Relaxed structures: MgTe

Films of MgTe with (110) faces were cut to different thicknesses. Each has the bulk's composition, and bare surfaces. The in-plane lattice was held at the bulk's, and all atoms relaxed.

The (110) surface of MgTe (Fm-3m), 4.2 Å film, relaxed in r2SCAN (VASP):
4
Lattice="5.9441 0 0 0 4.2031 0 0 0 15.0882" pbc="T T F"
Te 2.972 0 6.236
Mg 0 0 7.127
Mg 2.972 2.102 7.961
Te 0 2.102 8.852

The (110) surface of MgTe (Fm-3m), 4.2 Å film, relaxed in PBEsol (VASP):
4
Lattice="5.9057 0 0 0 4.1759 0 0 0 15.0882" pbc="T T F"
Te 2.953 0 6.231
Mg 0 0 7.108
Mg 2.953 2.088 7.98
Te 0 2.088 8.857

The (110) surface of MgTe (Fm-3m), 8.4 Å film, relaxed in r2SCAN (VASP):
8
Lattice="5.9441 0 0 0 4.2031 0 0 0 19.2646" pbc="T T F"
Te 2.972 0 6.257
Mg 0 0 6.886
Mg 2.972 2.102 8.118
Te 0 2.102 8.665
Te 2.972 0 10.599
Mg 0 0 11.146
Mg 2.972 2.102 12.379
Te 0 2.102 13.007

The (110) surface of MgTe (Fm-3m), 8.4 Å film, relaxed in PBEsol (VASP):
8
Lattice="5.9057 0 0 0 4.1759 0 0 0 19.2646" pbc="T T F"
Te 2.953 0 6.287
Mg 0 0 6.903
Mg 2.953 2.088 8.167
Te 0 2.088 8.713
Te 2.953 0 10.552
Mg 0 0 11.097
Mg 2.953 2.088 12.362
Te 0 2.088 12.978

The (110) surface of MgTe (Fm-3m), 12.5 Å film, relaxed in r2SCAN (VASP):
12
Lattice="5.9441 0 0 0 4.2031 0 0 0 23.441" pbc="T T F"
Te 2.972 0 6.289
Mg 0 0 6.824
Mg 2.972 2.102 8.201
Te 0 2.102 8.625
Te 2.972 0 10.586
Mg 0 0 10.898
Mg 2.972 2.102 12.543
Te 0 2.102 12.855
Te 2.972 0 14.816
Mg 0 0 15.24
Mg 2.972 2.102 16.617
Te 0 2.102 17.152

The (110) surface of MgTe (Fm-3m), 12.5 Å film, relaxed in PBEsol (VASP):
12
Lattice="5.9057 0 0 0 4.1759 0 0 0 23.441" pbc="T T F"
Te 2.953 0 6.329
Mg 0 0 6.851
Mg 2.953 2.088 8.252
Te 0 2.088 8.679
Te 2.953 0 10.573
Mg 0 0 10.899
Mg 2.953 2.088 12.542
Te 0 2.088 12.868
Te 2.953 0 14.762
Mg 0 0 15.189
Mg 2.953 2.088 16.59
Te 0 2.088 17.112

The (110) surface of MgTe (Fm-3m), 16.7 Å film, relaxed in r2SCAN (VASP):
16
Lattice="5.9441 0 0 0 4.2031 0 0 0 27.6174" pbc="T T F"
Te 2.972 0 6.299
Mg 0 0 6.797
Mg 2.972 2.102 8.228
Te 0 2.102 8.604
Te 2.972 0 10.59
Mg 0 0 10.825
Mg 2.972 2.102 12.613
Te 0 2.102 12.811
Te 2.972 0 14.806
Mg 0 0 15.005
Mg 2.972 2.102 16.793
Te 0 2.102 17.027
Te 2.972 0 19.013
Mg 0 0 19.39
Mg 2.972 2.102 20.82
Te 0 2.102 21.318

The (110) surface of MgTe (Fm-3m), 16.7 Å film, relaxed in PBEsol (VASP):
16
Lattice="5.9057 0 0 0 4.1759 0 0 0 27.6174" pbc="T T F"
Te 2.953 0 6.351
Mg 0 0 6.834
Mg 2.953 2.088 8.288
Te 0 2.088 8.667
Te 2.953 0 10.596
Mg 0 0 10.846
Mg 2.953 2.088 12.619
Te 0 2.088 12.836
Te 2.953 0 14.782
Mg 0 0 14.999
Mg 2.953 2.088 16.772
Te 0 2.088 17.022
Te 2.953 0 18.951
Mg 0 0 19.33
Mg 2.953 2.088 20.784
Te 0 2.088 21.266
